NbSi5CGe5 (P3m1)

This crystal was derived from SnSi5CGe5 (P3m1; itself made from SiGe by substitution) by replacing Sn by Ta, then replacing Ta by Nb.

How was it computed?
Structure relaxed by r2SCAN in the program VASP. Relaxed separately: PBEsol (GPAW).

Computing times, on virtual CPUs of a shared Intel Xeon server
Method | k-points | One run
r2SCAN (VASP) | 10×10×2 | not given
r2SCAN (GPAW) | 10×10×2 | 10 min on 8 CPUs
PBEsol (GPAW) | 10×10×2 | 2.5 min on 2 CPUs
One run is the wall time to compute the 12-atom cell from scratch, at fixed geometry with those k-points, plus any analysis of its bands, orbitals and charges, which differs between methods.

A machine-learned potential finds that this structure, once disturbed, distorts and gains at least 85 meV per atom. The formation energy's elemental references include diamond-cubic C. The density of states is a broadened average over interpolated bands, and can be 20% or more from the value at the Fermi level itself.

What does the calculation predict?
Property | Method and value
Formation energy (eV/atom) | r2SCAN gives 0.362, PBEsol gives 0.382
Volume per atom (Å³) | r2SCAN gives 19.86, PBEsol gives 19.75
Density of states within 0.4 eV of E_F (states/eV per atom) | r2SCAN gives 0.37, PBEsol gives 0.43

It has no band gap in r2SCAN, and the states at the Fermi level are mainly Nb d. The tight-binding model GFN1-xTB disagrees on the density of states within 0.4 eV of E_F, giving 0.90 states/eV per atom. The hybrid HSE06 in the program VASP has no result, as it failed a test of convergence.

What is known of its stability?
At 0 K, the machine-learned potential PET-OMat-S finds a vibration that is very soft or unstable. In r2SCAN it is unstable against its elements.

Where are the atoms?
data_NbSi5CGe5
_symmetry_space_group_name_H-M 'P3m1'
_symmetry_Int_Tables_number 156
_cell_length_a 3.758
_cell_length_b 3.758
_cell_length_c 19.487
_cell_angle_alpha 90
_cell_angle_beta 90
_cell_angle_gamma 120
loop_
_atom_site_label
_atom_site_fract_x
_atom_site_fract_y
_atom_site_fract_z
C1 0.3333 0.6667 0.5489
Si1 0 0 0.9832
Si2 0.6667 0.3333 0.3547
Si3 0 0 0.5209
Si4 0.3333 0.6667 0.6464
Si5 0.6667 0.3333 0.8149
Ge1 0.3333 0.6667 0.032
Ge2 0.6667 0.3333 0.2318
Ge3 0 0 0.3983
Ge4 0.6667 0.3333 0.6928
Ge5 0 0 0.8605
Nb1 0.3333 0.6667 0.1657